Monoclinic Co8CN3 from first principles

This crystal was built from Co2N (Pnnm) by replacing 25% of the N by C in an ordered pattern.

The geometry is from r2SCAN (VASP, 520 eV cutoff) under symmetry constraints. Values from PBEsol (VASP) and the machine-learned potential PET-OMat-S follow a separate relaxation.

Computing times, on virtual CPUs of a shared Intel Xeon server
Method | k-points | One run
r2SCAN (VASP) | 8×8×8 | 4.4 min on 12 CPUs
PBEsol (VASP) | 8×8×8 | 2.1 min on 4 CPUs
OFR2 (VASP) | 8×8×8 | 3.8 min on 6 CPUs
PET-OMat-S | n/a | under 1 s on 1 CPU
One run is the wall time to compute the 12-atom cell from scratch, at fixed geometry with those k-points, plus any analysis of its bands, orbitals and charges, which differs between methods.

The properties listed below are for a state with no moment on Co. The formation energy's elemental references include diamond-cubic C. The density of states is a broadened average over interpolated bands, and can be 20% or more from the value at the Fermi level itself.

Monoclinic, C2/m (No. 12), with a = 8.515 Å, b = 5.630 Å, c = 6.156 Å, β = 133.2°
C 2a (0, 0, 0)
N 2b (0, 1/2, 0), 4h (0, 0.250, 1/2)
Co 4i (0.298, 0, 0.331), 4i (0.201, 0, 0.672), 8j (0.469, 0.247, 0.170)

At 0 K, PET-OMat-S finds no imaginary vibration at the zone centre. In r2SCAN it is unstable against its elements.

Property | Method and value
Formation energy (eV/atom) | r2SCAN gives 0.157, PBEsol gives −0.079, PET-OMat-S gives 0.029
Volume per atom (Å³) | r2SCAN gives 8.96, PBEsol gives 8.83, PET-OMat-S gives 9.14
Bulk modulus (GPa) | PET-OMat-S gives 254
Density of states within 0.4 eV of E_F (states/eV per atom) | r2SCAN gives 0.87, PBEsol gives 0.88

It has no band gap in r2SCAN, and the states at the Fermi level are mainly Co d.